Relaxed structures: Hf2TaNbC4

The amount of B in Hf2TaNbC4 was varied, by putting it in place of one C atom (next to 3 Hf, 1 Nb and 2 Ta) in cells of 32, 16 and 8 atoms. In each cell the atoms and the lattice relaxed.

B substituting for C (next to 3 Hf, 1 Nb and 2 Ta) in Hf2TaNbC4 (P2/m), 6.25% B, relaxed in PBEsol (VASP):
32
Lattice="3.71 0 5.2325 -1.8438 6.3946 5.2245 -1.8438 -6.3946 5.2245" pbc="T T T"
B 0.057 0 3.936
Hf -1.837 -3.193 5.22
Ta 0.942 -1.612 5.239
Hf 3.703 0 5.239
Ta 0.942 1.612 5.239
Hf -1.837 3.193 5.22
C -0.873 -4.792 6.536
C 1.821 -3.205 6.516
C -0.878 -1.6 6.547
C 1.82 0 6.517
C -0.878 1.6 6.547
C 1.821 3.205 6.516
C -0.873 4.792 6.536
Nb 0.005 -3.193 7.846
Hf -2.762 -1.595 7.843
Hf 2.776 -1.619 7.828
Nb 0.021 0 7.834
Hf -2.762 1.595 7.843
Hf 2.776 1.619 7.828
Nb 0.005 3.193 7.846
C 0.903 -4.793 9.142
C 0.891 -1.602 9.141
C 0.891 1.602 9.141
C 0.903 4.793 9.142
C -1.798 -3.19 9.164
C -1.798 0 9.167
C -1.798 3.19 9.164
Ta -0.913 -1.597 10.45
Ta -0.913 1.597 10.45
Hf 1.846 0 10.47
C -0.022 0 11.74
Nb -1.822 0 13.06

B substituting for C (next to 3 Hf, 1 Nb and 2 Ta) in Hf2TaNbC4 (P2/m), 12.5% B, relaxed in PBEsol (VASP):
16
Lattice="0 6.4071 0 1.8482 -3.2035 -5.2308 -5.5667 3.2035 -0.0078" pbc="T T T"
Ta -0.929 -1.593 -5.227
Hf -3.717 0 -5.237
Hf 1.835 0 -5.223
Ta -0.929 1.593 -5.227
C -0.042 0 -3.945
C -2.748 1.604 -3.918
C -0.046 3.204 -3.946
C -2.748 4.803 -3.918
Hf 0.915 -1.589 -2.627
Nb -1.853 0 -2.621
Hf 0.915 1.589 -2.627
Nb -1.86 3.204 -2.619
C -0.972 1.601 -1.317
C -3.671 3.204 -1.295
C -0.972 4.806 -1.317
B -3.662 6.407 -1.297

B substituting for C (next to 3 Hf, 1 Nb and 2 Ta) in Hf2TaNbC4 (P2/m), 25% B, relaxed in PBEsol (VASP):
8
Lattice="0 3.2141 0 -1.8514 0 5.2532 5.5883 0 0.0121" pbc="T T T"
Hf 5.577 0 0.021
Ta 2.81 1.607 0.024
C 3.692 0 1.3
C 0.975 1.607 1.33
Nb 1.872 0 2.631
Hf 4.642 1.607 2.614
C 2.759 1.607 3.942
B 0.061 0 3.957
